Relaxed structures: Hf2Co3NiSi4

In Hf2Co3NiSi4, every Hf atom was replaced by Ti, Zr or Ta. Each began in the structure of Hf2Co3NiSi4, and the atoms and the lattice relaxed within its symmetry.

Hf2Co3NiSi4 (C222), relaxed in PBEsol:
{"group": "C222", "cell": {"a": 5.221, "b": 9.565, "c": 5.221}, "sites": [["Co", "2a", 0, 0, 0], ["Co", "2c", 0, 0.5, 0.5], ["Co", "2d", 0, 0, 0.5], ["Hf", "4k", 0.25, 0.25, 0.7471], ["Ni", "2b", 0, 0.5, 0], ["Si", "8l", 0.2481, 0.1295, 0.2513]]}

Hf2Co3NiSi4 (C222), relaxed in HSE06:
{"group": "C222", "cell": {"a": 5.25, "b": 9.477, "c": 5.252}, "sites": [["Co", "2a", 0, 0, 0], ["Co", "2c", 0, 0.5, 0.5], ["Co", "2d", 0, 0, 0.5], ["Hf", "4k", 0.25, 0.25, 0.7453], ["Ni", "2b", 0, 0.5, 0], ["Si", "8l", 0.2484, 0.1275, 0.2507]]}

Hf2Co3NiSi4 (C222), relaxed in HISS:
{"group": "C222", "cell": {"a": 5.244, "b": 9.363, "c": 5.252}, "sites": [["Co", "2a", 0, 0, 0], ["Co", "2c", 0, 0.5, 0.5], ["Co", "2d", 0, 0, 0.5], ["Hf", "4k", 0.25, 0.25, 0.7444], ["Ni", "2b", 0, 0.5, 0], ["Si", "8l", 0.2489, 0.1262, 0.2505]]}

Ti2Co3NiSi4 (C222), relaxed in PBEsol:
{"group": "C222", "cell": {"a": 5.082, "b": 9.672, "c": 5.081}, "sites": [["Co", "2a", 0, 0, 0], ["Co", "2c", 0, 0.5, 0.5], ["Co", "2d", 0, 0, 0.5], ["Ni", "2b", 0, 0.5, 0], ["Si", "8l", 0.247, 0.1327, 0.252], ["Ti", "4k", 0.25, 0.25, 0.7459]]}

Ti2Co3NiSi4 (C222), relaxed in HSE06:
{"group": "C222", "cell": {"a": 5.073, "b": 9.64, "c": 5.073}, "sites": [["Co", "2a", 0, 0, 0], ["Co", "2c", 0, 0.5, 0.5], ["Co", "2d", 0, 0, 0.5], ["Ni", "2b", 0, 0.5, 0], ["Si", "8l", 0.2458, 0.1317, 0.2532], ["Ti", "4k", 0.25, 0.25, 0.7459]]}

Ti2Co3NiSi4 (C222), relaxed in HISS:
{"group": "C222", "cell": {"a": 5.053, "b": 9.548, "c": 5.055}, "sites": [["Co", "2a", 0, 0, 0], ["Co", "2c", 0, 0.5, 0.5], ["Co", "2d", 0, 0, 0.5], ["Ni", "2b", 0, 0.5, 0], ["Si", "8l", 0.2455, 0.131, 0.2535], ["Ti", "4k", 0.25, 0.25, 0.7457]]}

Ta2Co3NiSi4 (C222), spin-polarized, relaxed in PBEsol:
{"group": "C222", "cell": {"a": 5.05, "b": 9.751, "c": 5.053}, "sites": [["Co", "2a", 0, 0, 0], ["Co", "2c", 0, 0.5, 0.5], ["Co", "2d", 0, 0, 0.5], ["Ni", "2b", 0, 0.5, 0], ["Si", "8l", 0.248, 0.1328, 0.2516], ["Ta", "4k", 0.25, 0.25, 0.7489]]}

Ta2Co3NiSi4 (C222), held on the lattice of Hf2Co3NiSi4, relaxed in r2SCAN:
{"group": "C222", "cell": {"a": 5.235, "b": 9.584, "c": 5.235}, "sites": [["Co", "2a", 0, 0, 0], ["Co", "2c", 0, 0.5, 0.5], ["Co", "2d", 0, 0, 0.5], ["Ni", "2b", 0, 0.5, 0], ["Si", "8l", 0.2488, 0.1299, 0.2507], ["Ta", "4k", 0.25, 0.25, 0.7477]]}

Ta2Co3NiSi4 (C222), held on the lattice of Hf2Co3NiSi4, relaxed in PBEsol:
{"group": "C222", "cell": {"a": 5.221, "b": 9.565, "c": 5.221}, "sites": [["Co", "2a", 0, 0, 0], ["Co", "2c", 0, 0.5, 0.5], ["Co", "2d", 0, 0, 0.5], ["Ni", "2b", 0, 0.5, 0], ["Si", "8l", 0.2486, 0.13, 0.2507], ["Ta", "4k", 0.25, 0.25, 0.7474]]}

Ta2Co3NiSi4 (C222), held on the lattice of Hf2Co3NiSi4, relaxed in HSE06:
{"group": "C222", "cell": {"a": 5.25, "b": 9.477, "c": 5.253}, "sites": [["Co", "2a", 0, 0, 0], ["Co", "2c", 0, 0.5, 0.5], ["Co", "2d", 0, 0, 0.5], ["Ni", "2b", 0, 0.5, 0], ["Si", "8l", 0.25, 0.1281, 0.2506], ["Ta", "4k", 0.25, 0.25, 0.7489]]}

Ta2Co3NiSi4 (C222), held on the lattice of Hf2Co3NiSi4, relaxed in HISS:
{"group": "C222", "cell": {"a": 5.243, "b": 9.364, "c": 5.252}, "sites": [["Co", "2a", 0, 0, 0], ["Co", "2c", 0, 0.5, 0.5], ["Co", "2d", 0, 0, 0.5], ["Ni", "2b", 0, 0.5, 0], ["Si", "8l", 0.2496, 0.3729, 0.251], ["Ta", "4k", 0.25, 0.25, 0.7491]]}
